Computed properties of Sc2NiFeO6 (R3)

Sc2NiFeO6 was modelled from Bi2MnFeO6 (R3; itself made from BiFeO3 by substitution) by replacing Bi by Sc, then replacing Mn by Ni.

PBE: plane-wave DFT (Quantum ESPRESSO), gave the structure
rev-vdW-DF2+U: plane-wave DFT (VASP; U = 3 eV on Cr d, U = 4.5 eV on Mn d, U = 5.3 eV on Fe d, U = 5 eV on Co d, U = 5.3 eV on Ni d), at the PBE geometry
PET-OMat-S: machine-learned potential, relaxed for itself

Computing times, on virtual CPUs of a shared server
Method | k-points | One run
PBE (Quantum ESPRESSO) | 7×7×7 | 2.6 min on 8 CPUs
rev-vdW-DF2+U (VASP) | 7×7×7 | not given
PET-OMat-S | n/a | under 1 s on 1 CPU
One run is the wall time to compute the 10-atom cell from scratch, at fixed geometry with those k-points, plus any analysis of its bands, orbitals and charges, which differs between methods.

The density of states is a broadened average over interpolated bands, and can be 20% or more from the value at the Fermi level itself. PBE often misses the gap of magnetic compounds like this one. Bulk Sc2NiFeO6 was computed with one antiparallel order, which can lower its symmetry. At its relaxed geometry under PBE, the parallel order ends about 110 meV per magnetic atom higher, and no other order was tried.

The crystal is trigonal (R3). Its primitive cell in extended XYZ format, in Å:
10
Lattice="2.5878 1.4941 4.6265 -2.5878 1.4941 4.6265 0 -2.9881 4.6265" pbc="T T T"
O -1.903 0.126 6.267
O 1.06 1.586 6.267
O 0.843 -1.711 6.267
O -0.92 1.301 8.545
O 1.586 0.146 8.545
O -0.667 -1.447 8.545
Ni 0 0 9.956
Fe 0 0 3.01
Sc 0 0 7.058
Sc 0 0 0.134

Property | Method and value
Formation energy (eV/atom) | PBE gives −2.223
Spin moment per atom (μB) | PBE gives 0.20, rev-vdW-DF2+U gives 0.19
Volume per atom (Å³) | PBE gives 10.73, PET-OMat-S gives 10.99
Bulk modulus (GPa) | PET-OMat-S gives 152
Density of states at E_F (states/eV per atom) | PBE gives 0.41, rev-vdW-DF2+U gives 0.50

It has no band gap in PBE, and the states at the Fermi level are mainly O p, Ni d and Fe d.

At 0 K, PET-OMat-S finds no imaginary vibration in a supercell of 80 atoms.